Relaxed structures: RuRhAl2

In RuRhAl2, every Al atom was replaced by Ga or Pt. Each began in the structure of RuRhAl2, and the atoms and the lattice relaxed within its symmetry.

RuRhAl2 (P4/mmm), relaxed in r2SCAN (VASP):
{"group": "P4/mmm", "cell": {"a": 4.203, "c": 2.988}, "sites": [["Al", "2e", 0, 0.5, 0.5], ["Rh", "1c", 0.5, 0.5, 0], ["Ru", "1a", 0, 0, 0]]}

RuRhAl2 (P4/mmm), relaxed in BEEF-vdW (VASP):
{"group": "P4/mmm", "cell": {"a": 4.242, "c": 3.018}, "sites": [["Al", "2e", 0, 0.5, 0.5], ["Rh", "1c", 0.5, 0.5, 0], ["Ru", "1a", 0, 0, 0]]}

RuRhAl2 (P4/mmm), relaxed in LDA (GPAW):
{"group": "P4/mmm", "cell": {"a": 4.172, "c": 2.963}, "sites": [["Al", "2e", 0, 0.5, 0.5], ["Rh", "1c", 0.5, 0.5, 0], ["Ru", "1a", 0, 0, 0]]}

RuRhGa2 (P4/mmm), relaxed in BEEF-vdW (VASP):
{"group": "P4/mmm", "cell": {"a": 4.284, "c": 3.052}, "sites": [["Ga", "2e", 0, 0.5, 0.5], ["Rh", "1c", 0.5, 0.5, 0], ["Ru", "1a", 0, 0, 0]]}

RuRhGa2 (P4/mmm), relaxed in LDA (GPAW):
{"group": "P4/mmm", "cell": {"a": 4.19, "c": 2.983}, "sites": [["Ga", "2e", 0, 0.5, 0.5], ["Rh", "1c", 0.5, 0.5, 0], ["Ru", "1a", 0, 0, 0]]}

RuRhPt2 (P4/mmm), relaxed in PBEsol (VASP):
{"group": "P4/mmm", "cell": {"a": 3.84, "c": 3.847}, "sites": [["Pt", "2e", 0, 0.5, 0.5], ["Rh", "1c", 0.5, 0.5, 0], ["Ru", "1a", 0, 0, 0]]}

RuRhPt2 (P4/mmm), relaxed in BEEF-vdW (VASP):
{"group": "P4/mmm", "cell": {"a": 3.911, "c": 3.914}, "sites": [["Pt", "2e", 0, 0.5, 0.5], ["Rh", "1c", 0.5, 0.5, 0], ["Ru", "1a", 0, 0, 0]]}

RuRhPt2 (P4/mmm), relaxed in LDA (GPAW):
{"group": "P4/mmm", "cell": {"a": 3.816, "c": 3.824}, "sites": [["Pt", "2e", 0, 0.5, 0.5], ["Rh", "1c", 0.5, 0.5, 0], ["Ru", "1a", 0, 0, 0]]}

RuRhGa2 (P4/mmm), held on the lattice of RuRhAl2, relaxed in r2SCAN (VASP):
{"group": "P4/mmm", "cell": {"a": 4.203, "c": 2.988}, "sites": [["Ga", "2e", 0, 0.5, 0.5], ["Rh", "1c", 0.5, 0.5, 0], ["Ru", "1a", 0, 0, 0]]}

RuRhGa2 (P4/mmm), held on the lattice of RuRhAl2, relaxed in PBEsol (VASP):
{"group": "P4/mmm", "cell": {"a": 4.196, "c": 2.981}, "sites": [["Ga", "2e", 0, 0.5, 0.5], ["Rh", "1c", 0.5, 0.5, 0], ["Ru", "1a", 0, 0, 0]]}

RuRhGa2 (P4/mmm), held on the lattice of RuRhAl2, relaxed in BEEF-vdW (VASP):
{"group": "P4/mmm", "cell": {"a": 4.242, "c": 3.018}, "sites": [["Ga", "2e", 0, 0.5, 0.5], ["Rh", "1c", 0.5, 0.5, 0], ["Ru", "1a", 0, 0, 0]]}

RuRhGa2 (P4/mmm), held on the lattice of RuRhAl2, relaxed in LDA (GPAW):
{"group": "P4/mmm", "cell": {"a": 4.172, "c": 2.963}, "sites": [["Ga", "2e", 0, 0.5, 0.5], ["Rh", "1c", 0.5, 0.5, 0], ["Ru", "1a", 0, 0, 0]]}
